Relaxed structures: Au2AsPO8

Biaxial strain was applied to Au2AsPO8 in the (001) plane. Positive strain is tensile. Indices refer to the conventional cell of the ordered crystal (C2). The atoms and the rest of the lattice relaxed, so that the only stress is the imposed one.

Au2AsPO8 (C2), +0.5% biaxial strain in the (001) plane, relaxed in PBE (VASP):
{"group": "C2", "cell": {"a": 7.918, "b": 6.289, "c": 7.798, "beta": 98.32}, "sites": [["As", "2a", 0, 0.0668, 0], ["Au", "4c", 0.2462, 0.2501, 0.7425], ["O", "4c", 0.0183, 0.2244, 0.8207], ["O", "4c", 0.0248, 0.7903, 0.3399], ["O", "4c", 0.1689, 0.0618, 0.5381], ["O", "4c", 0.1887, 0.9245, 0.0428], ["P", "2b", 0, 0.9309, 0.5]]}

Au2AsPO8 (C2), +1% biaxial strain in the (001) plane, relaxed in PBE (VASP):
{"group": "C2", "cell": {"a": 7.957, "b": 6.321, "c": 7.766, "beta": 98.43}, "sites": [["As", "2a", 0, 0.067, 0], ["Au", "4c", 0.2462, 0.25, 0.7425], ["O", "4c", 0.0193, 0.2246, 0.8207], ["O", "4c", 0.0255, 0.7902, 0.3396], ["O", "4c", 0.1683, 0.0604, 0.5388], ["O", "4c", 0.1883, 0.9261, 0.0434], ["P", "2b", 0, 0.9304, 0.5]]}

Au2AsPO8 (C2), +1.5% biaxial strain in the (001) plane, relaxed in PBE (VASP):
{"group": "C2", "cell": {"a": 7.997, "b": 6.352, "c": 7.733, "beta": 98.56}, "sites": [["As", "2a", 0, 0.0673, 0], ["Au", "4c", 0.2463, 0.2499, 0.7425], ["O", "4c", 0.0204, 0.2249, 0.8207], ["O", "4c", 0.0262, 0.79, 0.3394], ["O", "4c", 0.1677, 0.0588, 0.5396], ["O", "4c", 0.1878, 0.9278, 0.044], ["P", "2b", 0, 0.9298, 0.5]]}

Au2AsPO8 (C2), +1.5% biaxial strain in the (001) plane, other dimensions held, relaxed in PBE (VASP):
{"group": "C2", "cell": {"a": 7.997, "b": 6.352, "c": 7.832, "beta": 98.34}, "sites": [["As", "2a", 0, 0.065, 0], ["Au", "4c", 0.2463, 0.25, 0.7424], ["O", "4c", 0.0217, 0.2222, 0.8228], ["O", "4c", 0.0276, 0.7926, 0.3417], ["O", "4c", 0.1673, 0.0619, 0.5402], ["O", "4c", 0.1871, 0.9247, 0.045], ["P", "2b", 0, 0.9324, 0.5]]}
